Computed properties of RbLiSnF6 (P312)

RbLiSnF6 was built from RbLiGeF6 (P312) by replacing Ge by Sn.

Method
The geometry is from HSE06 (VASP, 520 eV cutoff) under symmetry constraints. Single-point runs followed with G0W0@PBEsol (VASP). Values from r2SCAN (VASP) follow a separate relaxation.

Computing times, on virtual CPUs of a shared Intel Xeon server
Method | k-points | One run
HSE06 (VASP) | 4×4×3 | not given
r2SCAN (VASP) | 6×6×4 | not given
MS2 (GPAW) | 6×6×4 | 3.1 min on 4 CPUs
r2SCANh (VASP) | 3×3×3 | not given
G0W0@PBEsol (VASP) | 4×4×3 | not given
evGW@r2SCAN (VASP) | 3×3×2 | not given
G0W0+BSE (VASP) | 4×4×3 | not given
One run is the wall time to compute the 9-atom cell from scratch, at fixed geometry with those k-points, plus any analysis of its bands, orbitals and charges, which differs between methods. Semilocal runs correct the energies, forces and stresses of HSE06 (VASP) for a coarse k-mesh, and a single run's time leaves them out. The time of a method with +BSE in its name includes its semilocal bands and screening, but not the run whose gap it borrows.

The G0W0@PBEsol gap is rough, as its basis and k-mesh aren't fully converged. The HSE06 k-mesh is coarse, which can put its gap about 0.05 eV off.

Properties
Band gap (eV): HSE06 gives 7.94, G0W0@PBEsol gives 9.92, r2SCAN gives 6.49
Formation energy (eV/atom): HSE06 gives −2.859, r2SCAN gives −2.982
Volume per atom (Å³): HSE06 gives 17.28, r2SCAN gives 16.72
Harmonic-mean electron mass (m_e): HSE06 gives 0.715, r2SCAN gives 0.764

In HSE06 the gap is nearly direct; the valence edge is mainly F p; the conduction edge is mainly Sn s and F p. evGW@r2SCAN tends to overestimate gaps. The self-consistent evGW@r2SCAN in the program VASP gives a band gap of 11.62 eV. LMBJ in the program VASP has no result, as it failed a test of convergence. Excitons were added by the Bethe-Salpeter equation (G0W0+BSE, in VASP), on PBEsol bands moved rigidly to the gap of G0W0@PBEsol. In tests, such excitons' binding energies lay up to 35% above those of published calculations. The ions are held still. In a polar crystal their screening weakens the real binding, at times severalfold if it is well under 1 eV. The equation's k-mesh and limited bands can put its refractive index 5% off, or 10% near the absorption edge. Too narrow a borrowed gap puts the excitons too low by as much, and an index too high. In G0W0+BSE, the lowest direct exciton's binding energy is 3.21 eV, the lowest bright exciton's energy is 7.42 eV and the mean refractive index at 589 nm is 1.39. The binding energy counts from the smallest direct gap, and that exciton is dark or weak.

Stability
At 0 K, the machine-learned potential PET-MAD-S 1.6 finds no imaginary vibration in a supercell of 72 atoms.

Structure
The crystal is trigonal (P312). Its primitive cell in POSCAR format:
RbLiSnF6
1.0
0 -4.6829 2.7037
0 4.6829 2.7037
-6.1427 0 0
Li F Sn Rb
1 6 1 1
Direct
0.3333 0.6667 0.5
0.3855 0.0129 0.681
0.9871 0.3726 0.681
0.6274 0.6145 0.681
0.9871 0.6145 0.319
0.6274 0.0129 0.319
0.3855 0.3726 0.319
0.6667 0.3333 0.5
0 0 0

Rb has 6 F at 2.84 Å; Li has 6 F at 2.07 Å; Sn has 6 F at 1.98 Å.